Relaxed structures: CoCu3Al8

Biaxial strain was applied to CoCu3Al8 in the (001) plane. Positive strain is tensile. Indices refer to the conventional cell of the ordered crystal (C2). On the tetragonal axes of the simpler crystal in which Cu and Co aren't told apart, (001) is of the type {101}. The atoms and the rest of the lattice relaxed, so that the only stress is the imposed one.

CoCu3Al8 (C2), +0.5% biaxial strain in the (001) plane, relaxed in PBEsol (VASP):
{"group": "C2", "cell": {"a": 7.604, "b": 6.0, "c": 7.678, "beta": 102.9}, "sites": [["Al", "4c", 0.045, 0.7778, 0.2162], ["Al", "4c", 0.0458, 0.295, 0.6966], ["Al", "4c", 0.2032, 0.4668, 0.0445], ["Al", "4c", 0.2056, 0.961, 0.5438], ["Co", "2b", 0, 0.6267, 0.5], ["Cu", "2a", 0, 0.1204, 0], ["Cu", "4c", 0.2458, 0.1257, 0.2472]]}

CoCu3Al8 (C2), +1% biaxial strain in the (001) plane, relaxed in PBEsol (VASP):
{"group": "C2", "cell": {"a": 7.642, "b": 6.03, "c": 7.627, "beta": 102.87}, "sites": [["Al", "4c", 0.0446, 0.7781, 0.2147], ["Al", "4c", 0.0453, 0.2955, 0.6962], ["Al", "4c", 0.2039, 0.466, 0.0453], ["Al", "4c", 0.2056, 0.961, 0.5446], ["Co", "2b", 0, 0.6271, 0.5], ["Cu", "2a", 0, 0.1213, 0], ["Cu", "4c", 0.2461, 0.1252, 0.2474]]}

CoCu3Al8 (C2), +1.5% biaxial strain in the (001) plane, relaxed in PBEsol (VASP):
{"group": "C2", "cell": {"a": 7.68, "b": 6.06, "c": 7.574, "beta": 102.83}, "sites": [["Al", "4c", 0.0442, 0.7783, 0.2131], ["Al", "4c", 0.0447, 0.2961, 0.6958], ["Al", "4c", 0.2046, 0.4653, 0.0461], ["Al", "4c", 0.2056, 0.9609, 0.5454], ["Co", "2b", 0, 0.6275, 0.5], ["Cu", "2a", 0, 0.1222, 0], ["Cu", "4c", 0.2464, 0.1246, 0.2475]]}

CoCu3Al8 (C2), +1.5% biaxial strain in the (001) plane, other dimensions held, relaxed in PBEsol (VASP):
{"group": "C2", "cell": {"a": 7.68, "b": 6.06, "c": 7.727, "beta": 103.1}, "sites": [["Al", "4c", 0.0447, 0.7775, 0.2167], ["Al", "4c", 0.0456, 0.2958, 0.696], ["Al", "4c", 0.2035, 0.4667, 0.0447], ["Al", "4c", 0.2058, 0.9608, 0.5439], ["Co", "2b", 0, 0.6269, 0.5], ["Cu", "2a", 0, 0.1205, 0], ["Cu", "4c", 0.2457, 0.1256, 0.2473]]}
